Relaxed structures: ScIn4AlN6

A uniaxial stress strained ScIn4AlN6 along [100]. Positive strain is tensile. Indices refer to the conventional cell of the ordered crystal (Cm). The atoms and the rest of the lattice relaxed, so that the only stress is the imposed one.

ScIn4AlN6 (Cm), -2% uniaxial strain along [100], relaxed in PBE (VASP):
{"group": "Cm", "cell": {"a": 12.527, "b": 3.503, "c": 8.304, "beta": 104.53}, "sites": [["Al", "2a", 0.0564, 0.5, 0.1079], ["In", "2a", 0.2189, 0, 0.4434], ["In", "2a", 0.273, 0, 0.0569], ["In", "2a", 0.3935, 0.5, 0.7855], ["In", "2a", 0.4488, 0.5, 0.382], ["N", "2a", 0.0208, 0, 0.6487], ["N", "2a", 0.0704, 0, 0.23], ["N", "2a", 0.169, 0.5, 0.9892], ["N", "2a", 0.2347, 0.5, 0.6035], ["N", "2a", 0.3495, 0, 0.3182], ["N", "2a", 0.4164, 0, 0.9473], ["Sc", "2a", 0.1085, 0.5, 0.7274]]}

ScIn4AlN6 (Cm), -1% uniaxial strain along [100], relaxed in PBE (VASP):
{"group": "Cm", "cell": {"a": 12.655, "b": 3.493, "c": 8.28, "beta": 104.65}, "sites": [["Al", "2a", 0.0564, 0.5, 0.1079], ["In", "2a", 0.219, 0, 0.4428], ["In", "2a", 0.273, 0, 0.056], ["In", "2a", 0.3939, 0.5, 0.7848], ["In", "2a", 0.4487, 0.5, 0.3812], ["N", "2a", 0.0207, 0, 0.6489], ["N", "2a", 0.0703, 0, 0.2308], ["N", "2a", 0.1685, 0.5, 0.9896], ["N", "2a", 0.235, 0.5, 0.6046], ["N", "2a", 0.3491, 0, 0.3183], ["N", "2a", 0.4164, 0, 0.9482], ["Sc", "2a", 0.1089, 0.5, 0.7269]]}

ScIn4AlN6 (Cm), +1% uniaxial strain along [100], relaxed in PBE (VASP):
{"group": "Cm", "cell": {"a": 12.91, "b": 3.476, "c": 8.227, "beta": 104.89}, "sites": [["Al", "2a", 0.0563, 0.5, 0.1078], ["In", "2a", 0.2192, 0, 0.4418], ["In", "2a", 0.2731, 0, 0.0541], ["In", "2a", 0.3945, 0.5, 0.7833], ["In", "2a", 0.4485, 0.5, 0.3798], ["N", "2a", 0.0206, 0, 0.6493], ["N", "2a", 0.0702, 0, 0.2323], ["N", "2a", 0.1678, 0.5, 0.9903], ["N", "2a", 0.2356, 0.5, 0.6069], ["N", "2a", 0.3483, 0, 0.3187], ["N", "2a", 0.4166, 0, 0.9498], ["Sc", "2a", 0.1094, 0.5, 0.7259]]}

ScIn4AlN6 (Cm), +2% uniaxial strain along [100], relaxed in PBE (VASP):
{"group": "Cm", "cell": {"a": 13.038, "b": 3.468, "c": 8.199, "beta": 105.0}, "sites": [["Al", "2a", 0.0563, 0.5, 0.1077], ["In", "2a", 0.2193, 0, 0.4413], ["In", "2a", 0.2731, 0, 0.0532], ["In", "2a", 0.3947, 0.5, 0.7826], ["In", "2a", 0.4483, 0.5, 0.379], ["N", "2a", 0.0205, 0, 0.6496], ["N", "2a", 0.0701, 0, 0.233], ["N", "2a", 0.1674, 0.5, 0.9907], ["N", "2a", 0.2359, 0.5, 0.608], ["N", "2a", 0.348, 0, 0.319], ["N", "2a", 0.4166, 0, 0.9506], ["Sc", "2a", 0.1096, 0.5, 0.7254]]}

ScIn4AlN6 (Cm), +2% uniaxial strain along [100], other dimensions held, relaxed in PBE (VASP):
{"group": "Cm", "cell": {"a": 13.038, "b": 3.484, "c": 8.265, "beta": 105.05}, "sites": [["Al", "2a", 0.0563, 0.5, 0.1074], ["In", "2a", 0.2196, 0, 0.4415], ["In", "2a", 0.2731, 0, 0.0541], ["In", "2a", 0.3946, 0.5, 0.783], ["In", "2a", 0.4486, 0.5, 0.3797], ["N", "2a", 0.0205, 0, 0.6498], ["N", "2a", 0.0701, 0, 0.2328], ["N", "2a", 0.1674, 0.5, 0.9902], ["N", "2a", 0.2355, 0.5, 0.6072], ["N", "2a", 0.3483, 0, 0.3188], ["N", "2a", 0.4165, 0, 0.95], ["Sc", "2a", 0.1096, 0.5, 0.7255]]}
